Relaxed structures: TaN

In TaN, every Ta atom was replaced by V, Nb or W. Each began in the structure of TaN, and the atoms and the lattice relaxed within its symmetry.

TaN (P-6m2), relaxed in PBEsol (VASP):
{"group": "P-6m2", "cell": {"a": 2.926, "c": 2.873}, "sites": [["N", "1e", "2/3", "1/3", 0], ["Ta", "1b", 0, 0, 0.5]]}

TaN (P-6m2), relaxed in PW91 (Quantum ESPRESSO):
{"group": "P-6m2", "cell": {"a": 2.95, "c": 2.898}, "sites": [["N", "1e", "2/3", "1/3", 0], ["Ta", "1b", 0, 0, 0.5]]}

TaN (P-6m2), relaxed in AM05 (SIESTA):
{"group": "P-6m2", "cell": {"a": 2.923, "c": 2.87}, "sites": [["N", "1e", "2/3", "1/3", 0], ["Ta", "1b", 0, 0, 0.5]]}

VN (P-6m2), relaxed in PBEsol (VASP):
{"group": "P-6m2", "cell": {"a": 2.712, "c": 2.623}, "sites": [["N", "1e", "2/3", "1/3", 0], ["V", "1b", 0, 0, 0.5]]}

VN (P-6m2), relaxed in PW91 (Quantum ESPRESSO):
{"group": "P-6m2", "cell": {"a": 2.74, "c": 2.645}, "sites": [["N", "1e", "2/3", "1/3", 0], ["V", "1b", 0, 0, 0.5]]}

VN (P-6m2), relaxed in r2SCAN+rVV10 (VASP):
{"group": "P-6m2", "cell": {"a": 2.728, "c": 2.638}, "sites": [["N", "1e", "2/3", "1/3", 0], ["V", "1b", 0, 0, 0.5]]}

NbN (P-6m2), relaxed in PBEsol (VASP):
{"group": "P-6m2", "cell": {"a": 2.934, "c": 2.855}, "sites": [["N", "1e", "2/3", "1/3", 0], ["Nb", "1b", 0, 0, 0.5]]}

NbN (P-6m2), relaxed in PW91 (Quantum ESPRESSO):
{"group": "P-6m2", "cell": {"a": 2.963, "c": 2.883}, "sites": [["N", "1e", "2/3", "1/3", 0], ["Nb", "1b", 0, 0, 0.5]]}

NbN (P-6m2), relaxed in r2SCAN+rVV10 (VASP):
{"group": "P-6m2", "cell": {"a": 2.967, "c": 2.895}, "sites": [["N", "1e", "2/3", "1/3", 0], ["Nb", "1b", 0, 0, 0.5]]}

WN (P-6m2), relaxed in PW91 (Quantum ESPRESSO):
{"group": "P-6m2", "cell": {"a": 2.868, "c": 2.909}, "sites": [["N", "1e", "2/3", "1/3", 0], ["W", "1b", 0, 0, 0.5]]}

VN (P-6m2), held on the lattice of TaN, relaxed in PBEsol (VASP):
{"group": "P-6m2", "cell": {"a": 2.926, "c": 2.873}, "sites": [["N", "1e", "2/3", "1/3", 0], ["V", "1b", 0, 0, 0.5]]}

VN (P-6m2), held on the lattice of TaN, relaxed in PW91 (Quantum ESPRESSO):
{"group": "P-6m2", "cell": {"a": 2.95, "c": 2.898}, "sites": [["N", "1e", "2/3", "1/3", 0], ["V", "1b", 0, 0, 0.5]]}

VN (P-6m2), held on the lattice of TaN, relaxed in r2SCAN+rVV10 (VASP):
{"group": "P-6m2", "cell": {"a": 2.936, "c": 2.886}, "sites": [["N", "1e", "2/3", "1/3", 0], ["V", "1b", 0, 0, 0.5]]}
